Co8RuIr (P3m1)

This crystal was built from Co8NiAg (P3m1; itself made from Co by substitution) by replacing Ag by Ir, then replacing Ni by Ru.

We optimised the atoms and lattice with plane-wave PBEsol in VASP, keeping the symmetry. We then ran r2SCAN (VASP) on the result. For comparison we relaxed it with the machine-learned potential SevenNet-0.

Computing times, on virtual CPUs of a shared Intel Xeon server
Method | k-points | One run
PBEsol (VASP) | 14×14×2 | 2 min on 8 CPUs
r2SCAN (VASP) | 14×14×2 | 9.6 min on 6 CPUs
SevenNet-0 | n/a | under 1 s on 1 CPU
One run is the wall time to compute the 10-atom cell from scratch, at fixed geometry with those k-points, plus any analysis of its bands, orbitals and charges, which differs between methods.

Bulk Co8RuIr was computed with parallel spins. At its relaxed geometry under PBEsol, one antiparallel start ends about 175 meV per magnetic atom higher, and no other order was tried.

The crystal is trigonal (P3m1). Its primitive cell in JSON:
{"lattice_angstrom": [[0.0, -2.208, 1.2748], [0.0, 2.208, 1.2748], [-19.9186, 0.0, 0.0]], "species": ["Co", "Co", "Co", "Co", "Co", "Co", "Co", "Co", "Ru", "Ir"], "fractional": [[0.6667, 0.3333, 0.1587], [0.3333, 0.6667, 0.255], [0.6667, 0.3333, 0.3527], [0.3333, 0.6667, 0.4498], [0.6667, 0.3333, 0.547], [0.3333, 0.6667, 0.6436], [0.3333, 0.6667, 0.8495], [0.6667, 0.3333, 0.9455], [0.6667, 0.3333, 0.7463], [0.3333, 0.6667, 0.0521]]}

At 0 K, SevenNet-0 finds no imaginary vibration at the zone centre. In PBEsol it is unstable against its elements.

Formation energy (eV/atom): PBEsol gives 0.088, SevenNet-0 gives 0.070
Spin moment per atom (μB): PBEsol gives 1.20, r2SCAN gives 1.43
Volume per atom (Å³): PBEsol gives 11.21, SevenNet-0 gives 11.78
Bulk modulus (GPa): SevenNet-0 gives 228

It has no band gap in PBEsol, and the states at the Fermi level are mainly Co d.